Crystal record: Sn5Ge7 (P3)

The starting structure is that of Ge (P6_3/mmc), with 5/12 of the Ge replaced by Sn in one ordered arrangement.

How was it computed?
Structure relaxed by PBE in the program GPAW. Relaxed separately: the machine-learned potential PET-OMat-S.

Computing times, on virtual CPUs of a shared server
Method | k-points | One run
PBE (GPAW) | 5×5×5 | 3.2 min on 4 CPUs
PET-OMat-S | n/a | under 1 s on 1 CPU
One run is the wall time to compute the 12-atom cell from scratch, at fixed geometry with those k-points, plus any analysis of its bands, orbitals and charges, which differs between methods.

The density of states is a broadened average over interpolated bands, and can be 20% or more from the value at the Fermi level itself. The k-mesh alone can make changes of about 3% in the density of states, so its trend here is hardly resolved.

Where are the atoms?
data_Sn5Ge7
_symmetry_space_group_name_H-M 'P3'
_symmetry_Int_Tables_number 143
_cell_length_a 7.483
_cell_length_b 7.483
_cell_length_c 7.129
_cell_angle_alpha 90
_cell_angle_beta 90
_cell_angle_gamma 120
loop_
_atom_site_label
_atom_site_fract_x
_atom_site_fract_y
_atom_site_fract_z
Ge1 0.3333 0.6667 0.9565
Ge2 0.3504 0.0041 0.054
Ge3 0 0 0.5556
Ge4 0.6667 0.3333 0.9354
Ge5 0.6667 0.3333 0.5811
Sn1 0.3392 0.0165 0.4319
Sn2 0.3333 0.6667 0.5807
Sn3 0 0 0.933

What does the calculation predict?
Formation energy (eV/atom): PBE gives 0.063, PET-OMat-S gives 0.052
Volume per atom (Å³): PBE gives 28.81, PET-OMat-S gives 29.01
Bulk modulus (GPa): PET-OMat-S gives 47
Density of states within 0.4 eV of E_F (states/eV per atom): PBE gives 0.12

It has no band gap in PBE, and the states at the Fermi level are mainly Sn p and Ge p.

What is known of its stability?
At 0 K, PET-OMat-S finds no imaginary vibration at the zone centre. In PBE it is unstable against its elements.